Computed properties of BaCuMnSe3 (P21/m)

The starting structure is a calculated one from the Alexandria database (agm005033376).

How was it computed?
PBEsol: plane-wave DFT (VASP), gave the structure
SevenNet-0: machine-learned potential, relaxed for itself
r2SCAN: meta-GGA DFT (GPAW), at the PBEsol geometry

Computing times, on virtual CPUs of a shared Intel Xeon server
Method | k-points | One run
PBEsol (VASP) | 4×8×4 | not given
r2SCAN (GPAW) | 4×8×4 | 13 min on 8 CPUs
HSE06 (VASP) | 3×5×2 | not given
SevenNet-0 | n/a | under 1 s on 1 CPU
PBEsol+DMFT (w2dynamics) | 8×4×4 | not given
One run is the wall time to compute the 12-atom cell from scratch, at fixed geometry with those k-points, plus any analysis of its bands, orbitals and charges, which differs between methods. DMFT's k-points and times are for primitive cells, which can have fewer atoms, and one run covers its bands and all the iterations of its loop.

A machine-learned potential finds that this structure, once disturbed, distorts and gains at least 7 meV per atom. The formation energy's elemental references include antiferromagnetic fcc Mn. The density of states is a broadened average over interpolated bands, and can be 20% or more from the value at the Fermi level itself. The spins were started parallel, and another order may lie lower.

What does the calculation predict?
Property | PBEsol | SevenNet-0 | r2SCAN
Formation energy (eV/atom) | −0.872 | −0.901 | n/a
Spin moment per atom (μB) | 0.67 | n/a | 0.67
Volume per atom (Å³) | 22.57 | 24.34 | n/a
Bulk modulus (GPa) | n/a | 41 | n/a
Density of states within 0.4 eV of E_F (states/eV per atom) | 0.40 | n/a | 0.35

It has no band gap in PBEsol, and the states at the Fermi level are mainly Mn d and Se p. Dynamical mean-field theory (PBEsol+DMFT in w2dynamics; U = 6 eV and J = 0.76 eV on Mn d; a static U of 3 eV on Se p) describes the paramagnet at 600 K. Such results depend on U and J, and some true Mott insulators stay metals. The paramagnet is a bad metal, in which d electrons of Mn scatter too strongly to form quasiparticles, so it has no mass enhancement. It has unscreened d moments of up to 3.9 μB.

What is known of its stability?
At 0 K, SevenNet-0 finds no imaginary vibration in a supercell of 24 atoms.

Where are the atoms?
Monoclinic, P21/m (No. 11), with a = 8.017 Å, b = 3.990 Å, c = 8.965 Å, β = 109.2°
Mn 2e (0.316, 1/4, 0.847)
Cu 2e (0.079, 3/4, 0.593)
Se 2e (0.888, 1/4, 0.129), 2e (0.464, 1/4, 0.138), 2e (0.243, 1/4, 0.554)
Ba 2e (0.219, 3/4, 0.259)